Relaxed structures: ScYO3

One point defect at a time was put into ScYO3: Sc vacancy; Y-on-Sc antisite; Y vacancy. The perfect cell has 30 atoms. Its lattice was held, and the atoms relaxed.

A neutral Sc vacancy in ScYO3 (C2/m), 30-atom cell, spin-polarized, relaxed in PBEsol (VASP):
29
Lattice="-1.5765 -3.28 6.8112 6.0252 -4.9201 -0.227 6.0252 4.9201 -0.227" pbc="T T T"
O 8.498 -1.657 0.722
O 5.808 3.297 0.673
Y 10.193 0.048 0.83
O 8.385 1.541 0.776
Y 4.202 1.595 0.846
Y 4.232 -1.639 1.009
O 2.429 0.018 1.026
O 5.589 -3.281 1.054
O 5.56 0.015 1.159
Sc 7.335 -3.308 2.03
Sc 7.339 0.033 2.068
Sc 1.502 -1.64 2.335
O 9.387 -2.826 2.582
O 9.331 0.015 2.907
O 6.806 -4.951 3.039
O 3.371 -1.834 3.017
O 7.027 -1.63 3.257
O 7 1.632 3.258
Sc 9.126 -1.585 4.221
Sc 3.149 -3.251 4.383
O 4.987 -6.535 5.106
Y 6.52 -4.943 5.171
O 4.983 -3.371 5.172
Y 6.267 -1.695 5.417
O 8.018 -3.08 5.471
O 2.016 -4.942 5.634
O 1.936 -1.874 5.629
Y 0.234 -3.291 5.65
O 4.794 -0.061 6.124

A neutral Y-on-Sc antisite in ScYO3 (C2/m), 30-atom cell, relaxed in PBEsol (VASP):
30
Lattice="-1.5765 -3.28 6.8112 6.0252 -4.9201 -0.227 6.0252 4.9201 -0.227" pbc="T T T"
O 8.34 -1.619 0.714
O 8.367 1.619 0.744
Y 10.196 0.006 0.791
Y 4.171 -1.645 1
O 2.364 -0.002 0.994
Y 4.16 1.643 1.014
O 5.531 -3.277 1.171
O 5.503 0.002 1.242
O 5.522 3.277 1.151
Sc 7.324 -3.267 2.017
Sc 7.33 0 2.006
Sc 1.299 -1.652 2.228
O 9.377 -0.004 2.867
O 3.336 -1.726 3.06
O 3.33 1.731 3.063
O 7.059 -4.922 3.229
O 7.121 -1.633 3.248
O 7.12 1.636 3.247
Sc 9.155 -1.608 4.106
Sc 3.127 -3.312 4.319
Y 3.174 0 4.394
O 4.941 -6.582 5.148
O 4.927 -3.264 5.165
O 5.091 0.001 5.24
Y 6.244 -4.92 5.345
O 8.118 -3.247 5.411
Y 6.349 -1.668 5.367
O 2.14 -4.92 5.61
Y 0.332 -3.258 5.602
O 2.084 -1.667 5.638

A neutral Y vacancy in ScYO3 (C2/m), 30-atom cell, spin-polarized, relaxed in PBEsol (VASP):
29
Lattice="-1.5765 -3.28 6.8112 6.0252 -4.9201 -0.227 6.0252 4.9201 -0.227" pbc="T T T"
O 8.244 -1.53 0.778
Y 10.255 -0.098 0.806
O 5.782 -0.004 0.792
O 8.478 1.652 0.793
O 5.782 3.304 0.758
Y 4.232 -1.535 1.019
O 2.239 -0.123 0.993
O 5.53 -3.283 1.274
Sc 7.511 -3.258 1.905
Sc 7.391 -0.025 2.022
Sc 1.369 -1.653 2.205
O 3.376 -4.945 3.136
O 3.386 -1.617 3.126
O 3.274 1.637 3.225
O 7.078 -4.966 3.266
O 7.084 -1.617 3.295
O 7.119 1.628 3.265
Sc 9.119 -1.666 4.157
Sc 3.092 -3.284 4.328
Sc 3.063 0.026 4.364
O 4.9 -6.564 5.248
O 4.872 -3.266 5.271
O 4.883 -0.006 5.262
Y 6.26 -4.924 5.417
O 1.94 -1.627 5.426
O 8.055 -3.285 5.455
Y 6.302 -1.641 5.472
Y 0.257 -3.273 5.642
O 2.065 -4.899 5.653
